Relaxed structures: Na3BrI2

Films of Na3BrI2 with (110) faces were cut to different thicknesses. Each has the bulk's composition, and bare surfaces. Indices refer to the conventional cell of the ordered crystal (I4/mmm). The in-plane lattice was held at the bulk's, and all atoms relaxed.

Na3BrI2 (I4/mmm), relaxed in PBEsol (GPAW):
{"group": "I4/mmm", "cell": {"a": 4.438, "c": 18.727}, "sites": [["Br", "2b", 0, 0, 0.5], ["I", "4e", 0, 0, 0.1667], ["Na", "2a", 0, 0, 0], ["Na", "4e", 0, 0, 0.3417]]}

The (110) surface of Na3BrI2 (I4/mmm), 6.3 Å film, relaxed in HSE06 (VASP):
12
Lattice="9.9853 0.0017 0 -2.0159 6.0146 0 0 0 16.1385" pbc="T T F"
I 5.995 2.009 6.303
I 1.974 4.007 6.303
Br 0 0 6.563
Na 2.846 0.954 6.659
Na -1.008 3.007 6.683
Na 5.124 5.062 6.659
Na 0 0 9.455
Na 6.132 2.055 9.479
Na 1.838 3.961 9.479
Br -1.008 3.007 9.575
I 2.982 0.999 9.835
I 4.987 5.017 9.835

The (110) surface of Na3BrI2 (I4/mmm), 6.3 Å film, relaxed in PBEsol (GPAW):
12
Lattice="9.8755 -0.0001 0 -1.9948 5.9515 0 0 0 16.1385" pbc="T T F"
I 5.918 1.983 6.321
I 1.963 3.968 6.321
Br 0 0 6.572
Na 2.823 0.946 6.675
Na -0.997 2.976 6.697
Na 5.058 5.005 6.675
Na 0 0 9.441
Na 6.055 2.03 9.463
Na 1.825 3.922 9.463
Br -0.997 2.976 9.566
I 2.96 0.992 9.818
I 4.92 4.959 9.818

The (110) surface of Na3BrI2 (I4/mmm), 6.3 Å film, relaxed in r2SCAN (VASP):
12
Lattice="9.93 0.0027 0 -2.0041 5.9794 0 0 0 16.1385" pbc="T T F"
I 5.96 1.998 6.317
I 1.966 3.984 6.317
Br 0 0 6.571
Na 2.828 0.948 6.654
Na -1.002 2.99 6.694
Na 5.098 5.034 6.654
Na 0 0 9.445
Na 6.1 2.045 9.484
Na 1.826 3.938 9.484
Br -1.002 2.99 9.567
I 2.968 0.995 9.822
I 4.958 4.987 9.822

The (110) surface of Na3BrI2 (I4/mmm), 9.4 Å film, relaxed in HSE06 (VASP):
18
Lattice="9.9853 0.0017 0 -2.0159 6.0146 0 0 0 19.2769" pbc="T T F"
I 6.017 2.017 6.306
I 1.953 4 6.306
Na 2.831 0.949 6.509
Na 5.138 5.067 6.509
Br 0 0 6.649
Na -1.008 3.007 6.72
Na 0 0 9.638
I 3.017 1.011 9.638
Na 6.097 2.044 9.638
Br -1.008 3.007 9.638
Na 1.872 3.973 9.638
I 4.953 5.005 9.638
Br 0 0 12.628
Na -1.008 3.007 12.557
Na 2.831 0.949 12.768
Na 5.138 5.067 12.768
I 6.017 2.017 12.971
I 1.953 4 12.971

The (110) surface of Na3BrI2 (I4/mmm), 9.4 Å film, relaxed in PBEsol (GPAW):
18
Lattice="9.8755 -0.0001 0 -1.9948 5.9515 0 0 0 19.2769" pbc="T T F"
I 5.935 1.989 6.359
I 1.946 3.962 6.359
Na 2.808 0.941 6.535
Na 5.073 5.01 6.535
Br 0 0 6.675
Na -0.997 2.976 6.744
Na 0 0 9.638
I 2.987 1.001 9.638
Na 6.033 2.022 9.638
Br -0.997 2.976 9.638
Na 1.848 3.93 9.638
I 4.893 4.95 9.638
Na -0.997 2.976 12.532
Br 0 0 12.602
Na 2.808 0.941 12.742
Na 5.073 5.01 12.742
I 5.935 1.989 12.917
I 1.946 3.962 12.917

The (110) surface of Na3BrI2 (I4/mmm), 9.4 Å film, relaxed in r2SCAN (VASP):
18
Lattice="9.93 0.0027 0 -2.0041 5.9794 0 0 0 19.2769" pbc="T T F"
I 5.979 2.004 6.332
I 1.947 3.978 6.332
Na 2.814 0.943 6.527
Na 5.112 5.039 6.527
Br 0 0 6.671
Na -1.002 2.99 6.74
Na 0 0 9.638
I 2.996 1.004 9.638
Na 6.056 2.03 9.638
Br -1.002 2.99 9.638
Na 1.87 3.952 9.638
I 4.93 4.978 9.638
Na -1.002 2.99 12.536
Br 0 0 12.606
Na 2.814 0.943 12.749
Na 5.112 5.039 12.749
I 5.979 2.004 12.945
I 1.947 3.978 12.945

The (110) surface of Na3BrI2 (I4/mmm), 12.6 Å film, relaxed in HSE06 (VASP):
24
Lattice="9.9853 0.0017 0 -2.0159 6.0146 0 0 0 22.4154" pbc="T T F"
I 6.021 2.018 6.265
I 1.948 3.998 6.265
Na 2.821 0.945 6.505
Na 5.149 5.071 6.505
Br 0 0 6.655
Na -1.008 3.007 6.767
Na 6.097 2.044 9.522
Na 1.872 3.973 9.522
Na 0 0 9.644
I 2.997 1.005 9.642
I 4.972 5.012 9.642
Br -1.008 3.007 9.693
Br 0 0 12.722
I 5.98 2.004 12.773
Na -1.008 3.007 12.771
I 1.989 4.012 12.773
Na 2.88 0.965 12.894
Na 5.089 5.051 12.894
Na 0 0 15.648
Br -1.008 3.007 15.76
Na 6.156 2.063 15.91
Na 1.813 3.953 15.91
I 2.956 0.991 16.15
I 5.013 5.025 16.15

The (110) surface of Na3BrI2 (I4/mmm), 12.6 Å film, relaxed in PBEsol (GPAW):
24
Lattice="9.8755 -0.0001 0 -1.9948 5.9515 0 0 0 22.4154" pbc="T T F"
I 5.939 1.991 6.33
I 1.942 3.961 6.33
Na 2.803 0.939 6.568
Na 5.078 5.012 6.568
Br 0 0 6.714
Na -0.997 2.976 6.81
Na 6.036 2.023 9.54
Na 1.845 3.928 9.54
Na 0 0 9.674
I 2.973 0.996 9.673
Br -0.997 2.976 9.716
I 4.908 4.955 9.673
Br 0 0 12.699
I 5.905 1.979 12.743
Na -0.997 2.976 12.742
I 1.975 3.972 12.743
Na 2.842 0.953 12.875
Na 5.038 4.999 12.875
Na 0 0 15.606
Br -0.997 2.976 15.701
Na 6.075 2.036 15.848
Na 1.805 3.915 15.848
I 2.939 0.985 16.086
I 4.941 4.966 16.086

The (110) surface of Na3BrI2 (I4/mmm), 12.6 Å film, relaxed in r2SCAN (VASP):
24
Lattice="9.93 0.0027 0 -2.0041 5.9794 0 0 0 22.4154" pbc="T T F"
I 5.983 2.005 6.29
I 1.943 3.977 6.29
Na 2.808 0.941 6.543
Na 5.118 5.041 6.543
Br 0 0 6.698
Na -1.002 2.99 6.789
Na 6.057 2.03 9.521
Na 1.869 3.952 9.521
Na 0 0 9.669
I 2.98 0.999 9.659
Br -1.002 2.99 9.7
I 4.946 4.983 9.659
Br 0 0 12.715
Na -1.002 2.99 12.746
I 5.948 1.994 12.756
I 1.978 3.988 12.756
Na 2.871 0.962 12.894
Na 5.055 5.02 12.894
Na 0 0 15.627
Br -1.002 2.99 15.717
Na 6.12 2.051 15.872
Na 1.806 3.931 15.872
I 2.945 0.987 16.126
I 4.981 4.995 16.126

The (110) surface of Na3BrI2 (I4/mmm), 15.7 Å film, relaxed in HSE06 (VASP):
30
Lattice="9.9853 0.0017 0 -2.0159 6.0146 0 0 0 25.5538" pbc="T T F"
I 6.024 2.019 6.263
I 1.945 3.997 6.263
Na 2.825 0.947 6.492
Na 5.144 5.069 6.492
Br 0 0 6.654
Na -1.008 3.007 6.764
Na 6.103 2.046 9.539
Na 1.866 3.971 9.539
I 2.999 1.005 9.611
I 4.97 5.011 9.611
Na 0 0 9.652
Br -1.008 3.007 9.694
Br 0 0 12.777
Na 2.856 0.957 12.777
I 5.999 2.011 12.777
Na -1.008 3.007 12.777
I 1.97 4.005 12.777
Na 5.114 5.059 12.777
Na 0 0 15.902
I 2.999 1.005 15.943
Br -1.008 3.007 15.86
I 4.97 5.011 15.943
Na 6.103 2.046 16.015
Na 1.866 3.971 16.015
Na -1.008 3.007 18.789
Br 0 0 18.9
Na 2.825 0.947 19.061
Na 5.144 5.069 19.061
I 6.024 2.019 19.291
I 1.945 3.997 19.291

The (110) surface of Na3BrI2 (I4/mmm), 15.7 Å film, relaxed in PBEsol (GPAW):
30
Lattice="9.8755 -0.0001 0 -1.9948 5.9515 0 0 0 25.5538" pbc="T T F"
I 5.941 1.991 6.334
I 1.939 3.96 6.334
Na 2.799 0.938 6.54
Na 5.082 5.013 6.54
Br 0 0 6.735
Na -0.997 2.976 6.829
I 2.976 0.998 9.64
Na 6.042 2.025 9.562
Na 1.839 3.926 9.562
I 4.904 4.954 9.64
Na 0 0 9.714
Br -0.997 2.976 9.738
Br 0 0 12.777
Na 2.834 0.95 12.777
I 5.923 1.985 12.777
Na -0.997 2.976 12.777
I 1.958 3.966 12.777
Na 5.047 5.002 12.777
Na 0 0 15.84
Br -0.997 2.976 15.816
I 2.976 0.998 15.914
I 4.904 4.954 15.914
Na 6.042 2.025 15.992
Na 1.839 3.926 15.992
Na -0.997 2.976 18.725
Br 0 0 18.819
Na 2.799 0.938 19.013
Na 5.082 5.013 19.013
I 5.941 1.991 19.22
I 1.939 3.96 19.22

The (110) surface of Na3BrI2 (I4/mmm), 15.7 Å film, relaxed in r2SCAN (VASP):
30
Lattice="9.93 0.0027 0 -2.0041 5.9794 0 0 0 25.5538" pbc="T T F"
I 5.987 2.007 6.29
I 1.939 3.975 6.29
Na 2.813 0.943 6.495
Na 5.113 5.039 6.495
Br 0 0 6.712
Na -1.002 2.99 6.821
Na 6.06 2.031 9.548
Na 1.866 3.951 9.548
I 2.982 0.999 9.617
I 4.944 4.983 9.617
Na 0 0 9.709
Br -1.002 2.99 9.728
Br 0 0 12.777
Na 2.852 0.956 12.777
I 5.964 1.999 12.777
Na -1.002 2.99 12.777
I 1.962 3.983 12.777
Na 5.074 5.026 12.777
Na 0 0 15.845
Br -1.002 2.99 15.826
I 2.982 0.999 15.936
I 4.944 4.983 15.936
Na 6.06 2.031 16.006
Na 1.866 3.951 16.006
Na -1.002 2.99 18.733
Br 0 0 18.842
Na 2.813 0.943 19.058
Na 5.113 5.039 19.058
I 5.987 2.007 19.264
I 1.939 3.975 19.264
